Relaxed structures: Zr2AuC

Films of Zr2AuC with (100) faces were cut to different thicknesses. Each has the bulk's composition, and bare surfaces. Indices refer to the conventional cell of the ordered crystal (Cmcm). The in-plane lattice was held at the bulk's, and all atoms relaxed.

The (100) surface of Zr2AuC (Cmcm), 4.9 Å film, relaxed in r2SCAN:
24
Lattice="17.3136 0 0 0 4.6966 0 0 0 16.239" pbc="T T F"
Zr 3.678 1.174 6.435
Zr 13.635 3.522 6.435
Au 0.809 1.174 6.641
C 13.851 1.174 6.609
C 3.462 3.522 6.609
Au 16.505 3.522 6.641
Zr 6.926 1.174 6.721
Zr 10.388 3.522 6.721
C 5.167 1.174 8.119
Au 9.461 1.174 8.119
Zr 12.32 1.174 8.119
Zr 15.445 1.174 8.119
Zr 1.868 3.522 8.119
Zr 4.994 3.522 8.119
Au 7.853 3.522 8.119
C 12.146 3.522 8.119
Zr 6.926 1.174 9.518
Zr 10.388 3.522 9.518
Au 0.809 1.174 9.598
C 13.851 1.174 9.63
C 3.462 3.522 9.63
Au 16.505 3.522 9.598
Zr 3.678 1.174 9.804
Zr 13.635 3.522 9.804

The (100) surface of Zr2AuC (Cmcm), 4.9 Å film, relaxed in PBEsol:
24
Lattice="17.1963 0 0 0 4.6554 0 0 0 16.239" pbc="T T F"
Zr 3.654 1.164 6.455
Zr 13.542 3.492 6.455
C 13.759 1.164 6.614
C 3.437 3.492 6.614
Au 0.802 1.164 6.666
Zr 6.854 1.164 6.72
Zr 10.342 3.492 6.72
Au 16.394 3.492 6.666
C 5.141 1.164 8.119
Au 9.384 1.164 8.119
Zr 12.226 1.164 8.119
Zr 15.346 1.164 8.119
Zr 1.85 3.492 8.119
Zr 4.97 3.492 8.119
Au 7.812 3.492 8.119
C 12.055 3.492 8.119
Zr 6.854 1.164 9.519
Zr 10.342 3.492 9.519
Au 0.802 1.164 9.573
C 13.759 1.164 9.625
C 3.437 3.492 9.625
Au 16.394 3.492 9.573
Zr 3.654 1.164 9.784
Zr 13.542 3.492 9.784

The (100) surface of Zr2AuC (Cmcm), 6.5 Å film, relaxed in r2SCAN:
32
Lattice="17.3136 0 0 0 4.6966 0 0 0 17.8584" pbc="T T F"
Zr 3.651 1.174 6.415
Zr 13.663 3.522 6.415
C 13.81 1.174 6.565
C 3.503 3.522 6.565
Zr 6.834 1.174 6.656
Zr 10.479 3.522 6.656
Au 0.826 1.174 7.063
Au 16.488 3.522 7.063
Au 9.445 1.174 7.725
Au 7.869 3.522 7.725
C 5.212 1.174 8.045
Zr 15.412 1.174 8.036
Zr 1.901 3.522 8.036
C 12.102 3.522 8.045
Zr 12.303 1.174 8.099
Zr 5.011 3.522 8.099
Zr 3.646 1.174 9.759
Zr 6.755 1.174 9.823
C 13.869 1.174 9.813
C 3.445 3.522 9.813
Zr 10.558 3.522 9.823
Zr 13.668 3.522 9.759
Au 0.788 1.174 10.134
Au 16.526 3.522 10.134
Au 9.483 1.174 10.796
Au 7.831 3.522 10.796
Zr 15.491 1.174 11.202
Zr 1.823 3.522 11.202
C 5.154 1.174 11.293
C 12.16 3.522 11.293
Zr 12.308 1.174 11.443
Zr 5.006 3.522 11.443

The (100) surface of Zr2AuC (Cmcm), 6.5 Å film, relaxed in PBEsol:
32
Lattice="17.1963 0 0 0 4.6554 0 0 0 17.8584" pbc="T T F"
Zr 3.624 1.164 6.443
Zr 13.572 3.492 6.443
C 13.72 1.164 6.57
C 3.477 3.492 6.57
Zr 6.788 1.164 6.686
Zr 10.408 3.492 6.686
Au 0.817 1.164 7.071
Au 16.379 3.492 7.071
Au 9.376 1.164 7.778
Au 7.82 3.492 7.778
C 5.171 1.164 8.063
Zr 12.216 1.164 8.108
Zr 15.302 1.164 8.052
Zr 1.894 3.492 8.052
Zr 4.98 3.492 8.108
C 12.025 3.492 8.063
Zr 3.618 1.164 9.75
Zr 13.578 3.492 9.75
Zr 6.704 1.164 9.806
C 13.769 1.164 9.795
C 3.427 3.492 9.795
Zr 10.492 3.492 9.806
Au 0.778 1.164 10.08
Au 16.419 3.492 10.08
Au 9.415 1.164 10.787
Au 7.781 3.492 10.787
Zr 15.386 1.164 11.173
Zr 1.81 3.492 11.173
C 5.122 1.164 11.289
C 12.075 3.492 11.289
Zr 12.222 1.164 11.416
Zr 4.974 3.492 11.416

The (100) surface of Zr2AuC (Cmcm), 8.1 Å film, relaxed in r2SCAN:
40
Lattice="17.3136 0 0 0 4.6966 0 0 0 19.4779" pbc="T T F"
Zr 3.703 1.174 6.39
Zr 13.611 3.522 6.39
C 13.822 1.174 6.555
C 3.492 3.522 6.555
Zr 6.94 1.174 6.736
Zr 10.373 3.522 6.736
Au 0.824 1.174 6.8
Au 16.489 3.522 6.8
C 5.217 1.174 8.025
Au 9.446 1.174 8.037
Zr 15.431 1.174 8.008
Zr 1.883 3.522 8.008
Au 7.867 3.522 8.037
C 12.097 3.522 8.025
Zr 12.304 1.174 8.089
Zr 5.009 3.522 8.089
Au 0.776 1.174 9.739
Zr 3.671 1.174 9.739
Zr 6.858 1.174 9.739
C 13.902 1.174 9.739
C 3.412 3.522 9.739
Zr 10.456 3.522 9.739
Zr 13.642 3.522 9.739
Au 16.538 3.522 9.739
Au 9.446 1.174 11.441
Zr 12.304 1.174 11.389
Zr 5.009 3.522 11.389
Au 7.867 3.522 11.441
C 5.217 1.174 11.453
Zr 15.431 1.174 11.47
Zr 1.883 3.522 11.47
C 12.097 3.522 11.453
Au 0.824 1.174 12.677
Zr 6.94 1.174 12.742
Zr 10.373 3.522 12.742
Au 16.489 3.522 12.677
C 13.822 1.174 12.923
C 3.492 3.522 12.923
Zr 3.703 1.174 13.088
Zr 13.611 3.522 13.088

The (100) surface of Zr2AuC (Cmcm), 8.1 Å film, relaxed in PBEsol:
40
Lattice="17.1963 0 0 0 4.6554 0 0 0 19.4779" pbc="T T F"
Zr 3.658 1.164 6.427
Zr 13.538 3.492 6.427
C 13.733 1.164 6.569
C 3.464 3.492 6.569
Au 0.814 1.164 6.835
Zr 6.894 1.164 6.779
Zr 10.303 3.492 6.779
Au 16.382 3.492 6.835
C 5.17 1.164 8.05
Zr 15.334 1.164 8.035
Zr 1.862 3.492 8.035
C 12.026 3.492 8.05
Au 9.381 1.164 8.107
Zr 12.224 1.164 8.095
Zr 4.972 3.492 8.095
Au 7.815 3.492 8.107
Au 0.768 1.164 9.739
Zr 3.637 1.164 9.739
Zr 6.787 1.164 9.739
C 13.808 1.164 9.739
C 3.389 3.492 9.739
Zr 10.409 3.492 9.739
Zr 13.559 3.492 9.739
Au 16.428 3.492 9.739
C 5.17 1.164 11.428
Au 9.381 1.164 11.371
Zr 12.224 1.164 11.383
Zr 15.334 1.164 11.442
Zr 1.862 3.492 11.442
Zr 4.972 3.492 11.383
Au 7.815 3.492 11.371
C 12.026 3.492 11.428
Au 0.814 1.164 12.643
Au 16.382 3.492 12.643
Zr 6.894 1.164 12.699
Zr 10.303 3.492 12.699
C 13.733 1.164 12.909
C 3.464 3.492 12.909
Zr 3.658 1.164 13.051
Zr 13.538 3.492 13.051
